Relaxed structures: InGaAs2

In InGaAs2, a fraction x of the In atoms was replaced by Al. Every composition used one cell of 12 atoms with 3 of these sites, and the atoms and the lattice relaxed.

AlIn2Ga3As6 (P31m), relaxed in PBEsol (GPAW):
{"group": "P31m", "cell": {"a": 7.098, "c": 6.76}, "sites": [["Al", "1a", 0, 0, 0.0007], ["As", "1a", 0, 0, 0.6331], ["As", "2b", "1/3", "2/3", 0.6099], ["As", "3c", 0, 0.6831, 0.135], ["Ga", "3c", 0, 0.6713, 0.5], ["In", "2b", "1/3", "2/3", 0.9986]]}

Al2InGa3As6 (P31m), relaxed in PBEsol (GPAW):
{"group": "P31m", "cell": {"a": 7.02, "c": 6.678}, "sites": [["Al", "2b", "1/3", "2/3", 0.9991], ["As", "1a", 0, 0, 0.3937], ["As", "2b", "1/3", "2/3", 0.37], ["As", "3c", 0, 0.3505, 0.8701], ["Ga", "3c", 0, 0.338, 0.5004], ["In", "1a", 0, 0, 0.0006]]}
